Crystal record: WIr2Co (P4/mmm)

WIr2Co was derived from WIr2Co (Cmcm) by relaxing it anew from a structure of space group P4/mmm.

Method
The geometry is from r2SCAN (VASP, 450 eV cutoff) under symmetry constraints. Single-point runs followed with RPA@r2SCAN (VASP). Values from PBEsol (VASP) follow a separate relaxation.

Computing times, on virtual CPUs of a shared AMD EPYC server
Method | k-points | One run
r2SCAN (VASP) | 11×11×11 | not given
PBEsol (VASP) | 11×11×11 | not given
RPA@r2SCAN (VASP) | n/a | not given
PBEsol+DMFT (w2dynamics) | 10×10×10 | 5 min on 8 CPUs
One run is the wall time to compute the 4-atom cell from scratch, at fixed geometry with those k-points, plus any analysis of its bands, orbitals and charges, which differs between methods. The RPA's time for a cell covers about twenty starts of its program, on the primitive cell and several k-meshes, which count as one run. DMFT's k-points and times are for primitive cells, which can have fewer atoms, and one run covers its bands and all the iterations of its loop.

The properties listed below are for a state with no moment on Co. The RPA's numerical error is about 5 meV per atom in a crystal with a clear gap and 15 in one without, or at times three times that, so it doesn't resolve smaller differences. Its formation energies count from magnetic elements whose own energies can be 0.1 to 0.2 eV per atom off. The Fermi velocity is from interpolated bands, which at times puts it 10 to 20% too low. The density of states is a broadened average over interpolated bands, and can be 20% or more from the value at the Fermi level itself.

Structure
data_WIr2Co
_symmetry_space_group_name_H-M 'P4/mmm'
_symmetry_Int_Tables_number 123
_cell_length_a 3.818
_cell_length_b 3.818
_cell_length_c 3.738
_cell_angle_alpha 90
_cell_angle_beta 90
_cell_angle_gamma 90
loop_
_atom_site_label
_atom_site_fract_x
_atom_site_fract_y
_atom_site_fract_z
Co1 0.5 0.5 0
W1 0 0 0
Ir1 0 0.5 0.5

Properties
Formation energy (eV/atom): r2SCAN gives −0.131, PBEsol gives −0.204, RPA@r2SCAN gives −0.165
Volume per atom (Å³): r2SCAN gives 13.62, PBEsol gives 13.44
Density of states at E_F (states/eV per atom): r2SCAN gives 0.80, PBEsol gives 0.85
Mean Fermi velocity (10⁵ m/s): r2SCAN gives 3.5, PBEsol gives 3.4

It has no band gap in r2SCAN, and the states at the Fermi level are mainly Co d, Ir d and W d. Dynamical mean-field theory (PBEsol+DMFT in w2dynamics; U = 7.3 eV and J = 0.88 eV on Co d) describes the paramagnet at 600 K. Such results depend on U and J. The paramagnet is a Fermi liquid. It has a mass enhancement of 1.2 and no large unscreened d moment.

Stability
At 0 K, the machine-learned potential MACE-MPA-0 finds no imaginary vibration in a supercell of 32 atoms. In r2SCAN another structure, of space group I4/mmm, lies 110 meV/atom lower. In RPA@r2SCAN (VASP), at the r2SCAN geometry, another structure, of space group Cmcm, lies 88 meV/atom lower. Between two structures, the frozen 4f shell of W can add up to 5 meV per atom for each 1% by which their volumes differ.